Relaxed structures: As2Se3

In As2Se3, every Se atom was replaced by S or Te. Each began in the structure of As2Se3, and the atoms and the lattice relaxed within its symmetry.

As2Se3 (C2/m), relaxed in revPBE+D3(BJ) (CP2K):
{"group": "C2/m", "cell": {"a": 12.997, "b": 3.731, "c": 9.147, "beta": 96.45}, "sites": [["As", "4i", 0.1131, 0.5, 0.448], ["As", "4i", 0.1988, 0, 0.1395], ["Se", "4i", 0.0273, 0, 0.2853], ["Se", "4i", 0.1221, 0.5, 0.9618], ["Se", "4i", 0.2194, 0, 0.6579]]}

As2S3 (C2/m), relaxed in PBE+D3(BJ) (our DFT code):
{"group": "C2/m", "cell": {"a": 12.856, "b": 3.576, "c": 8.96, "beta": 95.91}, "sites": [["As", "4i", 0.1159, 0.5, 0.4436], ["As", "4i", 0.2004, 0, 0.1372], ["S", "4i", 0.0345, 0, 0.2928], ["S", "4i", 0.1302, 0.5, 0.9648], ["S", "4i", 0.2272, 0, 0.659]]}

As2S3 (C2/m), relaxed in r2SCAN+rVV10 (our DFT code):
{"group": "C2/m", "cell": {"a": 13.386, "b": 3.558, "c": 9.191, "beta": 95.46}, "sites": [["As", "4i", 0.1125, 0.5, 0.4296], ["As", "4i", 0.2035, 0, 0.1337], ["S", "4i", 0.0322, 0, 0.2941], ["S", "4i", 0.1388, 0.5, 0.9549], ["S", "4i", 0.2377, 0, 0.6687]]}

As2S3 (C2/m), relaxed in revPBE+D3(BJ) (CP2K):
{"group": "C2/m", "cell": {"a": 12.505, "b": 3.55, "c": 8.776, "beta": 96.48}, "sites": [["As", "4i", 0.1138, 0.5, 0.4485], ["As", "4i", 0.1979, 0, 0.1376], ["S", "4i", 0.0307, 0, 0.2896], ["S", "4i", 0.1257, 0.5, 0.9623], ["S", "4i", 0.2243, 0, 0.657]]}

As2Te3 (C2/m), relaxed in revPBE+D3(BJ) (CP2K):
{"group": "C2/m", "cell": {"a": 13.932, "b": 4.018, "c": 9.649, "beta": 96.28}, "sites": [["As", "4i", 0.1129, 0.5, 0.4525], ["As", "4i", 0.1988, 0, 0.1418], ["Te", "4i", 0.0255, 0, 0.2849], ["Te", "4i", 0.1203, 0.5, 0.9595], ["Te", "4i", 0.2174, 0, 0.658]]}

As2S3 (C2/m), held on the lattice of As2Se3, relaxed in PBE+D3(BJ) (our DFT code):
{"group": "C2/m", "cell": {"a": 13.246, "b": 3.748, "c": 9.28, "beta": 96.0}, "sites": [["As", "4i", 0.1237, 0.5, 0.4343], ["As", "4i", 0.2059, 0, 0.1384], ["S", "4i", 0.0461, 0, 0.2929], ["S", "4i", 0.1347, 0.5, 0.9813], ["S", "4i", 0.2245, 0, 0.66]]}

As2S3 (C2/m), held on the lattice of As2Se3, relaxed in r2SCAN+rVV10 (our DFT code):
{"group": "C2/m", "cell": {"a": 13.666, "b": 3.734, "c": 9.494, "beta": 94.79}, "sites": [["As", "4i", 0.1156, 0.5, 0.42], ["As", "4i", 0.2055, 0, 0.1308], ["S", "4i", 0.036, 0, 0.2987], ["S", "4i", 0.1424, 0.5, 0.9612], ["S", "4i", 0.24, 0, 0.6802]]}

As2S3 (C2/m), held on the lattice of As2Se3, relaxed in revPBE+D3(BJ) (CP2K):
{"group": "C2/m", "cell": {"a": 12.997, "b": 3.73, "c": 9.148, "beta": 96.44}, "sites": [["As", "4i", 0.1211, 0.5, 0.4388], ["As", "4i", 0.2039, 0, 0.1384], ["S", "4i", 0.0415, 0, 0.2923], ["S", "4i", 0.1317, 0.5, 0.9765], ["S", "4i", 0.2237, 0, 0.6586]]}
